Computed properties of Ti2TaNbNi4Al8 (Fmm2)

Ti2TaNbNi4Al8 was built from TiTaNi2Al4 (Pmm2; itself made from TiTaAl6 by substitution) by replacing 50% of the Ta by Nb in an ordered pattern.

How was it computed?
The geometry is from PBEsol (GPAW, 600 eV cutoff) under symmetry constraints. Single-point runs followed with r2SCAN (VASP). Values from the machine-learned potential SevenNet-l3i5 and RPBE (VASP) follow a separate relaxation.

Computing times, on virtual CPUs of a shared server
Method | k-points | One run
PBEsol (GPAW) | 5×5×5 | 5.6 min on 8 CPUs
RPBE (VASP) | 5×5×5 | not given
r2SCAN (VASP) | 5×5×5 | not given
SevenNet-l3i5 | n/a | under 1 s on 1 CPU
One run is the wall time to compute the 16-atom cell from scratch, at fixed geometry with those k-points, plus any analysis of its bands, orbitals and charges, which differs between methods.

The density of states is a broadened average over interpolated bands, and can be 20% or more from the value at the Fermi level itself. The properties listed below are for a state with no moment on Ni.

What does the calculation predict?
Method | Formation energy (eV/atom) | Volume per atom (Å³) | Bulk modulus (GPa) | Density of states within 0.4 eV of E_F (states/eV per atom)
PBEsol | −0.310 | 14.24 | n/a | 0.75
SevenNet-l3i5 | −0.411 | 14.34 | 119 | n/a
r2SCAN | n/a | n/a | n/a | 0.68
RPBE | −0.303 | 14.95 | n/a | 0.79

It has no band gap in PBEsol.

What is known of its stability?
At 0 K, SevenNet-l3i5 finds no imaginary vibration in a supercell of 64 atoms.

Where are the atoms?
The crystal is orthorhombic (Fmm2). Its primitive cell in POSCAR format:
Ti2TaNbNi4Al8
1.0
0 -4.3693 -2.8717
0 4.3693 -2.8717
9.079 0 2.8717
Al Ti Ni Nb Ta
8 2 4 1 1
Direct
0.7258 0.7258 0.4516
0.2261 0.2261 0.4521
0.1119 0.1119 0.7249
0.613 0.613 0.7249
0.3747 0.8758 0.2504
0.8758 0.3747 0.2504
0.6455 0.146 0.7915
0.146 0.6455 0.7915
0.7596 0.2596 0.5192
0.2596 0.7596 0.5192
0.0156 0.5156 0.0311
0.5156 0.0156 0.0311
0.8676 0.8676 0.2352
0.3675 0.3675 0.2352
0.9968 0.9968 0.9935
0.499 0.499 0.998